Cd6BeS7 (R3m)

Cd6BeS7 was modelled from Cd6ZnTe7 (R3m; itself made from CdTe by substitution) by replacing Te by S, then replacing Zn by Be.

How was it computed?
PBEsol: plane-wave DFT (our DFT code), gave the structure
G0W0@r2SCAN: many-body GW (VASP), at the PBEsol geometry
PET-MAD-S 1.6: machine-learned potential, relaxed for itself

Computing times, on virtual CPUs of a shared AMD EPYC server
Method | k-points | One run
PBEsol (our DFT code) | 7×7×7 | 2 min on 1 CPU
r2SCAN (our DFT code) | 7×7×7 | 75 s on 2 CPUs
TASK (VASP) | 7×7×7 | not given
HSE06 (our DFT code) | 4×4×4 | 67 s on 4 CPUs
G0W0@r2SCAN (VASP) | 3×3×3 | not given
PET-MAD-S 1.6 | n/a | under 1 s on 1 CPU
One run is the wall time to compute the 14-atom cell from scratch, at fixed geometry with those k-points, plus any analysis of its bands, orbitals and charges, which differs between methods.

A machine-learned potential finds that this structure, once disturbed, distorts and gains at least 23 meV per atom. The G0W0@r2SCAN gap is rough, as its basis and k-mesh aren't fully converged. The formation energy's elemental references include the S8 molecule.

What does the calculation predict?
Method | Band gap (eV) | Formation energy (eV/atom) | Volume per atom (Å³) | Bulk modulus (GPa)
PBEsol | 1.14 | −0.643 | 23.18 | 63
G0W0@r2SCAN | 2.31 | n/a | n/a | n/a
PET-MAD-S 1.6 | n/a | −0.820 | 23.78 | 62

In PBEsol the gap is direct; the valence edge is mainly S p; the conduction edge is mainly Cd s and S s.

What is known of its stability?
At 0 K, PBEsol finds a vibration that is very soft or unstable.

Where are the atoms?
The crystal is trigonal (R3m). Its primitive cell in POSCAR format:
Cd6BeS7
1.0
-4.0157 0 0
2.0078 -3.4777 0
2.0078 1.1592 23.2422
Be Cd S
1 6 7
Direct
0.2839 0.1419 0.4258
0.0012 0.0006 0.0018
0.5691 0.2846 0.8537
0.1371 0.5685 0.7056
0.7049 0.8524 0.5573
0.8653 0.4327 0.298
0.4332 0.7166 0.1499
0.9295 0.9648 0.8943
0.4975 0.2487 0.7462
0.0654 0.5327 0.5981
0.6327 0.8164 0.4491
0.225 0.1125 0.3374
0.7936 0.3968 0.1904
0.3616 0.6808 0.0423